Relaxed structures from a DFT study of interstitial Mn in MoS2 (P63/mmc)

They can include metastable forms and reference structures, such as a clean host or a free molecule. Learned potentials proposed many of the starting structures, and made any amorphous part.

A periodic cell (MnMo18S36, charge +3), relaxed in r2SCAN+rVV10:
55
Lattice="9.5196 0 0 4.7598 8.2442 0 0 0 12.4361" pbc="T T T"
Mn 3.16 1.783 0.478
S 1.579 0.879 1.618
S 4.755 0.887 1.618
S 7.935 0.892 1.582
S 3.173 3.614 1.62
S 6.36 3.635 1.569
S 9.517 3.637 1.573
S 4.77 6.373 1.58
S 7.938 6.372 1.574
S 11.104 6.378 1.577
Mo 6.348 1.815 3.129
Mo 9.512 1.816 3.136
Mo 4.779 4.533 3.127
Mo 7.931 4.543 3.123
Mo 11.081 4.541 3.134
Mo 6.359 7.274 3.137
Mo 9.506 7.273 3.135
Mo 12.69 7.289 3.119
Mo 3.165 1.789 3.23
S 1.561 0.866 4.722
S 4.784 0.869 4.718
S 7.931 0.876 4.683
S 6.356 3.635 4.696
S 9.515 3.636 4.702
S 3.176 3.657 4.713
S 4.755 6.375 4.681
S 7.934 6.372 4.703
S 11.11 6.38 4.684
S 3.173 1.832 7.748
S 6.358 1.833 7.746
S 9.509 1.831 7.749
S 4.77 4.591 7.748
S 11.096 4.587 7.747
S 6.34 7.319 7.749
S 9.524 7.311 7.744
S 7.932 4.579 7.762
S 12.69 7.325 7.757
Mo 1.566 0.906 9.289
Mo 4.792 0.899 9.282
Mo 7.936 0.917 9.313
Mo 3.177 3.703 9.284
Mo 6.347 3.666 9.314
Mo 9.525 3.662 9.314
Mo 4.762 6.417 9.314
Mo 7.936 6.42 9.312
Mo 11.112 6.416 9.316
S 3.185 1.84 10.753
S 6.346 1.824 10.857
S 9.513 1.827 10.861
S 4.756 4.586 10.86
S 7.933 4.579 10.862
S 11.104 4.582 10.864
S 6.341 7.328 10.859
S 9.519 7.326 10.863
S 12.689 7.327 10.871

A periodic cell (MnMo18S36, charge +3, atomic moments summing to 3.8 μB), relaxed in r2SCAN+rVV10:
55
Lattice="9.5196 0 0 4.7598 8.2442 0 0 0 12.4361" pbc="T T T"
S 1.595 0.924 1.62
S 4.762 0.922 1.614
S 7.926 0.931 1.619
S 3.176 3.668 1.614
S 6.351 3.67 1.611
S 9.522 3.677 1.62
S 4.767 6.402 1.62
S 7.942 6.413 1.62
S 11.104 6.414 1.619
Mo 3.18 1.838 3.163
Mo 6.331 1.84 3.164
Mo 9.514 1.844 3.175
Mo 4.756 4.566 3.164
Mo 7.926 4.579 3.173
Mo 11.106 4.579 3.172
Mo 6.352 7.322 3.176
Mo 9.517 7.333 3.172
Mo 12.682 7.325 3.174
S 1.593 0.926 4.711
S 4.761 0.93 4.718
S 7.928 0.925 4.713
S 3.18 3.666 4.72
S 6.343 3.667 4.72
S 9.522 3.673 4.721
S 4.76 6.411 4.712
S 7.937 6.418 4.722
S 11.11 6.42 4.72
S 3.169 1.824 7.71
S 6.341 1.826 7.708
S 9.518 1.833 7.718
S 4.757 4.572 7.708
S 7.936 4.577 7.709
S 11.099 4.578 7.71
S 6.35 7.319 7.717
S 9.518 7.315 7.711
S 12.685 7.318 7.719
Mo 1.597 0.919 9.256
Mo 4.762 0.911 9.258
Mo 7.927 0.922 9.253
Mo 3.173 3.665 9.257
Mo 6.352 3.665 9.256
Mo 9.523 3.679 9.265
Mo 4.765 6.401 9.254
Mo 7.948 6.405 9.265
Mo 11.099 6.406 9.267
S 3.175 1.83 10.81
S 6.337 1.831 10.809
S 9.512 1.842 10.81
S 4.757 4.567 10.81
S 7.928 4.574 10.818
S 11.103 4.576 10.816
S 6.354 7.313 10.811
S 9.517 7.323 10.815
S 12.684 7.321 10.81
Mn 4.759 8.243 12.432

A periodic cell (MnMo18S36, charge +1, atomic moments summing to 3.8 μB), relaxed in r2SCAN+rVV10:
55
Lattice="9.5196 0 0 4.7598 8.2442 0 0 0 12.4361" pbc="T T T"
S 1.601 0.917 1.577
S 4.76 0.93 1.582
S 7.915 0.921 1.579
S 3.174 3.668 1.576
S 6.349 3.668 1.575
S 9.522 3.675 1.571
S 4.766 6.401 1.601
S 7.942 6.418 1.576
S 11.105 6.418 1.576
Mo 3.182 1.845 3.138
Mo 6.327 1.844 3.142
Mo 9.515 1.844 3.131
Mo 4.757 4.562 3.134
Mo 7.931 4.583 3.129
Mo 11.107 4.582 3.128
Mo 6.368 7.322 3.149
Mo 9.519 7.332 3.131
Mo 12.673 7.326 3.146
S 1.589 0.927 4.682
S 4.757 0.926 4.691
S 7.93 0.928 4.684
S 3.175 3.67 4.69
S 6.348 3.672 4.691
S 9.522 3.669 4.679
S 4.762 6.411 4.683
S 7.945 6.412 4.692
S 11.101 6.414 4.69
S 3.178 1.831 7.74
S 6.335 1.833 7.738
S 9.517 1.832 7.747
S 7.931 4.572 7.737
S 11.104 4.573 7.738
S 6.349 7.317 7.746
S 9.521 7.319 7.737
S 12.69 7.318 7.748
S 4.758 4.577 7.751
Mo 1.606 0.919 9.284
Mo 4.76 0.913 9.298
Mo 7.912 0.923 9.283
Mo 3.173 3.663 9.301
Mo 6.348 3.662 9.301
Mo 9.522 3.681 9.295
Mo 4.764 6.401 9.301
Mo 7.952 6.4 9.286
Mo 11.096 6.398 9.289
S 9.515 1.843 10.831
S 9.519 7.314 10.846
S 3.175 1.828 10.853
S 6.336 1.828 10.854
S 4.757 4.569 10.86
S 7.931 4.577 10.854
S 11.104 4.576 10.852
S 6.366 7.324 10.853
S 12.672 7.325 10.854
Mn 4.754 8.233 12.426

A periodic cell (MnMo18S36, charge -1), relaxed in r2SCAN+rVV10:
55
Lattice="9.5196 0 0 4.7598 8.2442 0 0 0 12.4361" pbc="T T T"
Mn 3.149 1.822 0.516
S 1.584 0.922 1.529
S 4.746 0.949 1.535
S 3.192 3.637 1.534
S 7.94 0.932 1.576
S 6.335 3.661 1.564
S 9.537 3.666 1.573
S 4.772 6.414 1.573
S 7.941 6.428 1.573
S 11.112 6.416 1.569
Mo 6.343 1.83 3.119
Mo 9.509 1.832 3.134
Mo 4.753 4.578 3.118
Mo 7.926 4.574 3.104
Mo 11.103 4.584 3.131
Mo 6.338 7.319 3.13
Mo 9.522 7.32 3.129
Mo 12.691 7.325 3.113
Mo 3.164 1.819 3.205
S 1.561 0.902 4.695
S 4.783 0.902 4.687
S 7.928 0.909 4.677
S 3.173 3.685 4.687
S 6.353 3.669 4.668
S 9.513 3.676 4.671
S 4.75 6.413 4.676
S 7.939 6.404 4.667
S 11.121 6.42 4.677
S 3.173 1.832 7.759
S 6.358 1.842 7.754
S 9.509 1.841 7.756
S 4.776 4.582 7.757
S 7.934 4.579 7.775
S 11.089 4.584 7.757
S 6.346 7.312 7.754
S 9.518 7.309 7.754
S 12.694 7.328 7.767
Mo 1.576 0.909 9.293
Mo 4.779 0.906 9.29
Mo 7.936 0.926 9.319
Mo 3.176 3.686 9.293
Mo 6.351 3.665 9.325
Mo 9.526 3.664 9.326
Mo 4.769 6.411 9.318
Mo 7.935 6.42 9.325
Mo 11.105 6.412 9.313
S 3.175 1.83 10.871
S 6.332 1.819 10.869
S 9.53 1.818 10.871
S 4.746 4.573 10.869
S 7.932 4.58 10.88
S 11.118 4.578 10.869
S 6.34 7.341 10.869
S 9.524 7.337 10.867
S 12.691 7.326 10.869

A periodic cell (MnMo18S36, charge -1, atomic moments summing to 2.1 μB), relaxed in r2SCAN+rVV10:
55
Lattice="9.5196 0 0 4.7598 8.2442 0 0 0 12.4361" pbc="T T T"
S 1.58 0.915 1.571
S 4.763 0.932 1.575
S 7.938 0.926 1.572
S 3.183 3.663 1.578
S 6.34 3.666 1.579
S 9.521 3.678 1.561
S 4.766 6.42 1.57
S 7.943 6.414 1.567
S 11.1 6.414 1.569
Mo 3.188 1.839 3.144
Mo 6.329 1.84 3.15
Mo 9.515 1.871 3.141
Mo 7.938 4.582 3.125
Mo 11.104 4.574 3.124
Mo 6.374 7.311 3.144
Mo 9.515 7.338 3.127
Mo 12.669 7.324 3.139
Mo 4.753 4.562 3.154
S 1.585 0.921 4.685
S 4.76 0.922 4.695
S 7.935 0.923 4.688
S 3.171 3.665 4.695
S 6.35 3.67 4.694
S 9.522 3.684 4.689
S 4.76 6.417 4.685
S 7.949 6.408 4.692
S 11.096 6.41 4.684
S 3.184 1.835 7.745
S 6.33 1.837 7.737
S 9.52 1.828 7.745
S 4.758 4.561 7.741
S 7.93 4.574 7.737
S 11.108 4.579 7.734
S 6.344 7.321 7.741
S 9.518 7.322 7.734
S 12.694 7.324 7.745
Mo 1.61 0.921 9.29
Mo 4.765 0.907 9.302
Mo 7.906 0.935 9.285
Mo 3.176 3.671 9.305
Mo 6.342 3.662 9.305
Mo 9.527 3.681 9.277
Mo 4.766 6.373 9.29
Mo 7.95 6.406 9.28
Mo 11.089 6.404 9.284
S 3.18 1.831 10.86
S 6.336 1.831 10.863
S 9.515 1.823 10.858
S 4.758 4.566 10.869
S 7.94 4.578 10.851
S 11.096 4.582 10.851
S 6.341 7.322 10.857
S 9.516 7.313 10.853
S 12.695 7.328 10.859
Mn 14.266 8.233 12.432

A periodic cell (MnMo18S36, charge -1, atomic moments summing to 3.8 μB), relaxed in r2SCAN+rVV10:
55
Lattice="9.5196 0 0 4.7598 8.2442 0 0 0 12.4361" pbc="T T T"
S 1.579 0.917 1.563
S 4.76 0.93 1.573
S 7.935 0.926 1.575
S 3.184 3.658 1.58
S 6.339 3.663 1.579
S 9.52 3.678 1.562
S 4.765 6.41 1.579
S 7.945 6.412 1.568
S 11.1 6.413 1.572
Mo 9.516 1.869 3.141
Mo 7.934 4.579 3.127
Mo 11.105 4.571 3.127
Mo 6.372 7.32 3.142
Mo 9.515 7.344 3.13
Mo 12.67 7.323 3.142
Mo 3.191 1.837 3.152
Mo 6.325 1.838 3.151
Mo 4.756 4.571 3.15
S 1.584 0.923 4.689
S 4.762 0.921 4.703
S 7.936 0.925 4.689
S 3.179 3.668 4.697
S 6.346 3.67 4.696
S 9.521 3.682 4.688
S 4.764 6.421 4.686
S 7.947 6.409 4.692
S 11.096 6.41 4.687
S 3.183 1.835 7.743
S 6.333 1.836 7.738
S 9.516 1.824 7.744
S 4.759 4.563 7.742
S 7.934 4.575 7.734
S 11.101 4.576 7.732
S 6.343 7.321 7.74
S 9.516 7.324 7.726
S 12.696 7.322 7.741
Mo 1.609 0.921 9.288
Mo 4.764 0.902 9.299
Mo 7.908 0.926 9.288
Mo 3.175 3.674 9.303
Mo 6.345 3.666 9.302
Mo 9.523 3.673 9.28
Mo 4.764 6.375 9.289
Mo 7.953 6.406 9.278
Mo 11.087 6.407 9.275
S 11.095 4.586 10.848
S 3.18 1.832 10.857
S 6.334 1.833 10.862
S 9.516 1.833 10.851
S 4.76 4.567 10.868
S 7.941 4.582 10.851
S 6.345 7.32 10.855
S 9.519 7.314 10.855
S 12.695 7.324 10.866
Mn 14.267 8.234 12.43

A periodic cell (MnMo18S36, charge -3), relaxed in r2SCAN+rVV10:
55
Lattice="9.5196 0 0 4.7598 8.2442 0 0 0 12.4361" pbc="T T T"
Mn 3.156 1.82 0.542
S 1.539 0.896 1.473
S 4.796 0.916 1.479
S 3.188 3.69 1.476
S 7.932 0.94 1.598
S 6.346 3.666 1.573
S 9.53 3.665 1.579
S 4.771 6.406 1.595
S 7.939 6.422 1.581
S 11.11 6.414 1.598
Mo 3.164 1.825 3.139
Mo 7.931 4.578 3.132
Mo 12.691 7.327 3.13
Mo 9.51 1.848 3.16
Mo 6.338 1.853 3.155
Mo 4.773 4.566 3.152
Mo 11.093 4.571 3.154
Mo 6.354 7.309 3.159
Mo 9.506 7.314 3.156
S 1.598 0.921 4.684
S 4.744 0.922 4.681
S 7.926 0.909 4.698
S 3.173 3.648 4.68
S 6.359 3.673 4.702
S 9.512 3.671 4.697
S 4.75 6.413 4.697
S 7.934 6.404 4.696
S 11.121 6.42 4.694
S 3.174 1.833 7.749
S 6.358 1.843 7.743
S 9.505 1.839 7.743
S 4.776 4.582 7.747
S 11.092 4.582 7.748
S 6.345 7.312 7.737
S 9.518 7.312 7.743
S 7.936 4.578 7.763
S 12.692 7.328 7.758
Mo 1.578 0.908 9.275
Mo 4.774 0.908 9.277
Mo 7.934 0.923 9.309
Mo 3.176 3.681 9.283
Mo 6.354 3.667 9.312
Mo 9.528 3.66 9.315
Mo 4.771 6.414 9.307
Mo 7.934 6.421 9.31
Mo 11.103 6.413 9.302
S 3.163 1.827 10.924
S 6.324 1.824 10.86
S 9.539 1.815 10.863
S 4.747 4.572 10.858
S 7.937 4.581 10.869
S 11.118 4.574 10.86
S 6.348 7.349 10.863
S 9.518 7.341 10.858
S 12.691 7.327 10.861

A periodic cell (MnMo18S36, charge -2, atomic moments summing to 1.1 μB), relaxed in r2SCAN+rVV10:
55
Lattice="9.5196 0 0 4.7598 8.2442 0 0 0 12.4361" pbc="T T T"
Mn 3.171 1.829 0.53
S 1.473 0.873 1.498
S 4.847 0.911 1.51
S 3.193 3.71 1.521
S 7.921 0.929 1.617
S 6.35 3.671 1.595
S 9.518 3.669 1.592
S 4.754 6.395 1.604
S 7.934 6.405 1.586
S 11.115 6.408 1.595
Mo 3.174 1.828 3.144
Mo 7.932 4.578 3.145
Mo 6.344 7.31 3.15
Mo 9.516 7.317 3.144
Mo 12.687 7.322 3.147
Mo 9.506 1.846 3.165
Mo 6.349 1.861 3.182
Mo 4.785 4.572 3.178
Mo 11.09 4.577 3.157
S 1.6 0.919 4.688
S 4.746 0.914 4.693
S 7.935 0.913 4.717
S 3.17 3.652 4.694
S 6.365 3.678 4.728
S 9.514 3.67 4.709
S 4.765 6.421 4.711
S 7.935 6.415 4.693
S 11.1 6.416 4.698
S 3.174 1.833 7.742
S 6.359 1.844 7.732
S 9.505 1.841 7.728
S 4.773 4.583 7.739
S 11.095 4.586 7.739
S 6.345 7.311 7.728
S 9.52 7.31 7.734
S 12.691 7.329 7.748
S 7.938 4.581 7.754
Mo 1.56 0.901 9.26
Mo 4.787 0.899 9.266
Mo 7.936 0.925 9.298
Mo 3.172 3.691 9.275
Mo 6.356 3.669 9.302
Mo 9.528 3.661 9.303
Mo 4.766 6.414 9.298
Mo 7.934 6.419 9.301
Mo 11.106 6.413 9.296
S 6.335 1.826 10.847
S 4.752 4.576 10.847
S 9.523 7.336 10.85
S 3.159 1.811 10.851
S 9.529 1.819 10.852
S 7.938 4.581 10.86
S 11.115 4.58 10.853
S 6.341 7.34 10.851
S 12.692 7.33 10.853

A periodic cell (MnMo18S36, atomic moments summing to 2.8 μB), relaxed in r2SCAN+rVV10:
55
Lattice="9.5196 0 0 4.7598 8.2442 0 0 0 12.4361" pbc="T T T"
Mn 3.186 1.856 0.455
S 1.528 0.884 1.6
S 4.826 0.881 1.599
S 7.933 0.917 1.619
S 6.348 3.665 1.622
S 9.518 3.668 1.618
S 3.175 3.751 1.596
S 4.76 6.413 1.617
S 7.933 6.407 1.617
S 11.11 6.414 1.61
Mo 3.172 1.825 3.207
Mo 6.359 1.831 3.182
Mo 9.501 1.832 3.181
Mo 4.766 4.591 3.182
Mo 7.93 4.575 3.168
Mo 11.091 4.591 3.182
Mo 6.337 7.312 3.18
Mo 9.521 7.309 3.179
Mo 12.69 7.324 3.172
S 1.581 0.914 4.724
S 4.766 0.911 4.725
S 7.934 0.913 4.736
S 3.171 3.668 4.725
S 6.354 3.667 4.73
S 9.511 3.666 4.731
S 4.76 6.415 4.736
S 7.931 6.405 4.728
S 11.108 6.415 4.734
S 3.172 1.832 7.705
S 6.363 1.84 7.707
S 9.503 1.838 7.709
S 4.777 4.587 7.709
S 7.934 4.579 7.73
S 11.089 4.588 7.709
S 6.342 7.309 7.709
S 9.521 7.307 7.707
S 12.692 7.327 7.727
Mo 1.564 0.903 9.238
Mo 4.788 0.9 9.235
Mo 3.174 3.696 9.238
Mo 7.934 0.921 9.277
Mo 6.349 3.663 9.276
Mo 9.525 3.663 9.277
Mo 4.765 6.411 9.277
Mo 7.935 6.418 9.276
Mo 11.105 6.412 9.272
S 3.172 1.83 10.752
S 6.334 1.822 10.824
S 9.528 1.821 10.826
S 4.749 4.573 10.824
S 7.932 4.579 10.834
S 11.115 4.578 10.824
S 6.342 7.338 10.825
S 9.523 7.335 10.823
S 12.691 7.326 10.832

A periodic cell (MnMo18S36, atomic moments summing to 4.7 μB), relaxed in r2SCAN+rVV10:
55
Lattice="9.5196 0 0 4.7598 8.2442 0 0 0 12.4361" pbc="T T T"
S 1.584 0.93 1.601
S 4.763 0.924 1.583
S 7.94 0.938 1.595
S 3.183 3.663 1.591
S 6.337 3.663 1.591
S 9.52 3.677 1.583
S 4.767 6.404 1.585
S 7.94 6.412 1.585
S 11.1 6.413 1.585
Mo 7.931 4.579 3.143
Mo 11.106 4.574 3.142
Mo 9.514 7.34 3.143
Mo 12.685 7.324 3.148
Mo 3.189 1.835 3.154
Mo 6.329 1.835 3.159
Mo 9.514 1.868 3.167
Mo 4.755 4.572 3.162
Mo 6.356 7.317 3.155
S 1.587 0.92 4.704
S 4.762 0.919 4.711
S 7.933 0.918 4.704
S 3.178 3.664 4.708
S 6.342 3.666 4.708
S 9.52 3.686 4.708
S 4.759 6.417 4.702
S 7.942 6.412 4.703
S 11.103 6.414 4.696
S 3.175 1.83 7.734
S 6.337 1.833 7.726
S 9.52 1.827 7.727
S 4.759 4.558 7.721
S 7.936 4.579 7.722
S 11.101 4.58 7.722
S 6.346 7.326 7.725
S 9.517 7.325 7.718
S 12.691 7.324 7.726
Mo 1.594 0.92 9.282
Mo 4.765 0.904 9.287
Mo 7.922 0.928 9.275
Mo 3.173 3.67 9.288
Mo 6.348 3.666 9.286
Mo 9.523 3.672 9.267
Mo 4.765 6.376 9.262
Mo 7.949 6.409 9.27
Mo 11.09 6.409 9.275
S 3.179 1.831 10.844
S 6.339 1.833 10.845
S 9.511 1.841 10.845
S 4.759 4.567 10.846
S 7.942 4.582 10.839
S 11.096 4.581 10.838
S 6.339 7.306 10.834
S 9.516 7.32 10.846
S 12.694 7.314 10.828
Mn -0.001 0 12.431

A periodic cell (MnMo18S36, charge +2, atomic moments summing to 4.6 μB), relaxed in r2SCAN+rVV10:
55
Lattice="9.5196 0 0 4.7598 8.2442 0 0 0 12.4361" pbc="T T T"
Mn 3.18 1.795 0.401
S 6.354 3.634 1.647
S 9.513 3.634 1.645
S 7.934 6.37 1.645
S 11.104 6.376 1.649
S 1.51 0.837 1.668
S 4.841 0.834 1.67
S 7.933 0.885 1.656
S 3.173 3.721 1.667
S 4.763 6.375 1.654
Mo 3.17 1.793 3.216
Mo 6.361 1.81 3.216
Mo 9.5 1.809 3.215
Mo 4.779 4.549 3.214
Mo 7.931 4.543 3.197
Mo 11.081 4.55 3.213
Mo 6.348 7.268 3.214
Mo 9.513 7.266 3.214
Mo 12.688 7.288 3.206
S 1.588 0.881 4.755
S 4.76 0.879 4.755
S 7.933 0.879 4.767
S 3.173 3.63 4.753
S 6.357 3.635 4.769
S 9.512 3.633 4.769
S 4.759 6.376 4.767
S 7.932 6.368 4.769
S 11.105 6.375 4.768
S 3.173 1.832 7.673
S 6.368 1.838 7.686
S 9.497 1.836 7.686
S 4.777 4.595 7.685
S 7.934 4.58 7.709
S 11.089 4.595 7.685
S 6.339 7.306 7.686
S 9.525 7.306 7.685
S 12.691 7.326 7.71
Mo 1.552 0.897 9.205
Mo 4.8 0.897 9.206
Mo 3.176 3.712 9.206
Mo 7.935 0.919 9.259
Mo 6.348 3.666 9.254
Mo 9.526 3.665 9.254
Mo 4.764 6.413 9.259
Mo 7.936 6.419 9.253
Mo 11.106 6.413 9.258
S 3.171 1.832 10.622
S 6.34 1.825 10.802
S 9.523 1.825 10.801
S 4.752 4.578 10.802
S 7.934 4.58 10.81
S 11.111 4.579 10.804
S 6.343 7.333 10.801
S 9.521 7.332 10.804
S 12.69 7.326 10.817

A periodic cell (MnMo18S36, charge +2, atomic moments summing to 4.7 μB), relaxed in r2SCAN+rVV10:
55
Lattice="9.5196 0 0 4.7598 8.2442 0 0 0 12.4361" pbc="T T T"
Mn 9.511 5.486 0.059
S 1.568 0.898 1.648
S 4.74 0.904 1.656
S 7.913 0.897 1.652
S 3.158 3.644 1.657
S 6.323 3.644 1.656
S 9.502 3.626 1.669
S 4.74 6.394 1.654
S 7.897 6.406 1.669
S 11.103 6.404 1.675
Mo 3.147 1.809 3.209
Mo 6.325 1.809 3.21
Mo 9.496 1.792 3.208
Mo 4.737 4.56 3.21
Mo 7.902 4.553 3.219
Mo 11.093 4.551 3.222
Mo 6.308 7.315 3.208
Mo 9.496 7.319 3.222
Mo 12.686 7.315 3.209
S 1.563 0.895 4.766
S 4.739 0.901 4.767
S 7.918 0.895 4.767
S 3.156 3.642 4.768
S 6.326 3.643 4.767
S 9.499 3.635 4.762
S 4.741 6.398 4.767
S 7.905 6.397 4.762
S 11.093 6.398 4.763
S 3.168 1.825 7.789
S 6.334 1.825 7.789
S 9.511 1.819 7.79
S 4.751 4.567 7.789
S 7.918 4.567 7.794
S 11.105 4.567 7.794
S 6.335 7.322 7.789
S 9.512 7.328 7.794
S 12.686 7.321 7.789
Mo 1.584 0.912 9.347
Mo 4.755 0.928 9.347
Mo 7.925 0.911 9.347
Mo 3.184 3.65 9.347
Mo 6.326 3.65 9.347
Mo 9.515 3.646 9.335
Mo 4.754 6.404 9.346
Mo 7.918 6.413 9.335
Mo 11.11 6.411 9.337
S 3.164 1.822 10.907
S 6.337 1.823 10.903
S 9.511 1.817 10.9
S 4.751 4.57 10.902
S 7.907 4.561 10.884
S 11.115 4.558 10.887
S 6.333 7.321 10.9
S 9.509 7.34 10.887
S 12.688 7.32 10.9

A periodic cell (MnMo18S36, charge +1, atomic moments summing to 3.7 μB), relaxed in r2SCAN+rVV10:
55
Lattice="9.5196 0 0 4.7598 8.2442 0 0 0 12.4361" pbc="T T T"
S 1.542 0.937 1.448
S 9.493 3.69 1.445
S 7.887 6.437 1.44
S 11.074 6.422 1.446
S 4.731 0.942 1.468
S 7.883 0.937 1.47
S 3.131 3.689 1.45
S 6.304 3.687 1.464
S 4.711 6.432 1.457
Mo 3.112 1.859 3.001
Mo 6.306 1.863 3.013
Mo 9.486 1.866 3.004
Mo 4.7 4.598 3.006
Mo 7.912 4.608 2.995
Mo 11.068 4.598 3.015
Mo 6.299 7.346 3.009
Mo 9.48 7.319 2.99
Mo 12.636 7.33 3.005
S 4.581 0.848 4.608
S 1.538 0.942 4.559
S 7.956 0.924 4.583
S 3.129 3.685 4.572
S 9.488 3.695 4.561
S 6.334 3.769 4.572
S 4.717 6.435 4.565
S 7.894 6.43 4.554
S 11.063 6.424 4.571
Mn 6.214 1.843 5.728
S 3.168 1.814 7.814
S 9.507 1.815 7.814
S 4.755 4.567 7.814
S 7.914 4.567 7.816
S 11.094 4.567 7.806
S 6.333 7.314 7.804
S 9.505 7.322 7.813
S 12.685 7.318 7.812
S 6.352 1.826 7.942
Mo 1.58 0.909 9.36
Mo 4.728 0.891 9.398
Mo 7.959 0.889 9.399
Mo 3.168 3.653 9.363
Mo 6.341 3.691 9.404
Mo 9.509 3.654 9.364
Mo 4.749 6.401 9.362
Mo 7.927 6.402 9.361
Mo 11.098 6.407 9.363
S 3.149 1.824 10.928
S 6.338 1.819 10.934
S 9.527 1.825 10.931
S 4.734 4.58 10.931
S 7.936 4.581 10.933
S 11.096 4.569 10.909
S 6.334 7.316 10.911
S 9.505 7.302 10.928
S 12.685 7.298 10.929

A periodic cell (MnMo18S36, charge +1, atomic moments summing to 3.8 μB), relaxed in r2SCAN+rVV10:
55
Lattice="9.5196 0 0 4.7598 8.2442 0 0 0 12.4361" pbc="T T T"
S 1.594 0.931 1.487
S 4.766 0.922 1.482
S 7.934 0.924 1.478
S 3.179 3.677 1.487
S 6.353 3.674 1.462
S 9.526 3.679 1.487
S 4.766 6.436 1.465
S 7.94 6.433 1.466
S 11.112 6.412 1.492
Mo 3.192 1.834 3.034
Mo 6.348 1.838 3.033
Mo 9.506 1.83 3.028
Mo 4.782 4.607 3.007
Mo 7.916 4.606 3.011
Mo 11.11 4.588 3.048
Mo 6.35 7.322 3.025
Mo 9.52 7.333 3.037
Mo 12.699 7.335 3.036
S 1.589 0.9 4.581
S 4.775 0.922 4.593
S 7.93 0.922 4.589
S 3.236 3.686 4.604
S 6.352 3.688 4.571
S 9.476 3.679 4.595
S 4.771 6.421 4.582
S 7.937 6.421 4.587
S 11.114 6.426 4.6
Mn 11.12 2.856 6.051
S 6.363 1.827 7.748
S 9.529 7.327 7.744
S 12.71 7.327 7.744
S 3.183 1.831 7.757
S 9.542 1.838 7.754
S 4.773 4.575 7.752
S 7.944 4.577 7.753
S 11.117 4.585 7.775
S 6.36 7.322 7.752
Mo 1.602 0.908 9.317
Mo 4.788 0.912 9.303
Mo 7.945 0.908 9.304
Mo 3.203 3.667 9.323
Mo 6.362 3.661 9.305
Mo 9.518 3.669 9.325
Mo 4.773 6.412 9.304
Mo 7.953 6.412 9.304
Mo 11.125 6.433 9.302
S 3.195 1.821 10.861
S 6.362 1.821 10.857
S 9.527 1.823 10.863
S 4.779 4.579 10.866
S 7.936 4.58 10.867
S 11.12 4.588 10.86
S 6.36 7.319 10.86
S 9.537 7.328 10.858
S 12.704 7.327 10.86

A periodic cell (MnMo18S36, atomic moments summing to 2.8 μB), relaxed in r2SCAN+rVV10:
55
Lattice="9.5196 0 0 4.7598 8.2442 0 0 0 12.4361" pbc="T T T"
S 1.6 0.902 1.514
S 4.738 0.898 1.51
S 7.932 0.896 1.472
S 3.167 3.649 1.509
S 6.351 3.658 1.484
S 9.513 3.658 1.489
S 4.754 6.393 1.489
S 7.931 6.389 1.493
S 11.097 6.39 1.496
Mo 6.359 1.82 3.027
Mo 9.493 1.824 3.031
Mo 4.769 4.557 3.044
Mo 11.086 4.556 3.046
Mo 6.342 7.281 3.041
Mo 9.508 7.288 3.048
Mo 12.683 7.31 3.046
Mo 3.169 1.829 3.055
Mo 7.928 4.563 3.053
S 7.927 0.906 4.59
S 6.353 3.644 4.599
S 9.509 3.647 4.606
S 3.181 3.688 4.638
S 4.751 6.388 4.596
S 7.928 6.386 4.614
S 11.11 6.39 4.603
S 1.442 0.833 4.668
S 4.883 0.854 4.661
Mn 3.159 1.696 5.709
S 6.355 1.834 7.815
S 9.537 1.834 7.814
S 4.766 4.587 7.819
S 7.947 4.585 7.808
S 11.125 4.591 7.817
S 6.357 7.341 7.813
S 9.536 7.341 7.815
S 12.704 7.335 7.809
S 3.186 1.866 7.891
Mo 1.581 0.916 9.391
Mo 4.799 0.916 9.392
Mo 7.95 0.93 9.364
Mo 3.188 3.711 9.402
Mo 6.361 3.673 9.366
Mo 9.54 3.672 9.365
Mo 4.778 6.423 9.364
Mo 7.949 6.426 9.364
Mo 11.118 6.423 9.368
S 3.186 1.841 10.928
S 6.371 1.845 10.93
S 9.523 1.843 10.93
S 4.789 4.6 10.934
S 7.948 4.588 10.912
S 11.105 4.599 10.935
S 6.359 7.325 10.927
S 9.532 7.324 10.928
S 12.706 7.337 10.915
